Monoclinic BaSnPbO3 from first principles

This crystal was derived from BaSn2O3 (C2/c) by replacing 50% of the Sn by Pb in an ordered pattern.

Structure relaxed by r2SCAN in our DFT code. Also run on that structure: the hybrid HSE06 (our DFT code). Relaxed separately: PBEsol (our DFT code) and the machine-learned potential MACE-MPA-0.

Computing times, on virtual CPUs of a shared AMD EPYC server
Method | k-points | One run
r2SCAN (our DFT code) | 5×5×3 | 84 s on 1 CPU
PBEsol (our DFT code) | 5×5×3 | 53 s on 1 CPU
LAK (VASP) | 5×5×3 | not given
DD-RSH-CAM (VASP) | 3×3×2 | not given
HSE06 (our DFT code) | 3×3×2 | 73 s on 1 CPU
MACE-MPA-0 | n/a | under 1 s on 1 CPU
One run is the wall time to compute the 12-atom cell from scratch, at fixed geometry with those k-points, plus any analysis of its bands, orbitals and charges, which differs between methods. One run of DD-RSH-CAM (VASP) leaves out the run for its permittivity.

Spin-orbit coupling is left out of the properties listed below, though the crystal holds Pb.

The crystal is monoclinic, Cc (No. 9), with a = 5.805 Å, b = 10.955 Å, c = 8.137 Å, β = 90.6°. Its sites are O 4a (0.463, 0.1197, 0.735), 4a (0.366, 0.6340, 0.487), 4a (0.125, 0.1462, 0.029); Pb 4a (0.005, 0.3272, 0.495); Sn 4a (0.018, 0.6741, 0.499); Ba 4a (0.023, 0.0139, 0.754). Ba has 5 O at 2.61 to 2.81 Å; Sn has 3 O at 2.04 to 2.08 Å; Pb has 3 O at 2.20 to 2.27 Å.

Property | r2SCAN | HSE06 | PBEsol | MACE-MPA-0
Band gap (eV) | 1.83 | 2.21 | 1.48 | n/a
Formation energy (eV/atom) | −1.895 | n/a | −1.767 | −1.864
Volume per atom (Å³) | 21.56 | n/a | 20.86 | 22.69
Mean static permittivity | 12.4 | n/a | 14.0 | n/a
Bulk modulus (GPa) | n/a | n/a | 34 | 29
Harmonic-mean electron mass (m_e) | n/a | n/a | 0.736 | n/a

In r2SCAN the gap is indirect; the conduction edge is mainly Pb p and Sn p.

At 0 K, r2SCAN finds no imaginary vibration at the zone centre. Its r2SCAN energy of mixing from BaSn2O3 and BaPb2O3 in the C2/c structure is −11 meV/atom.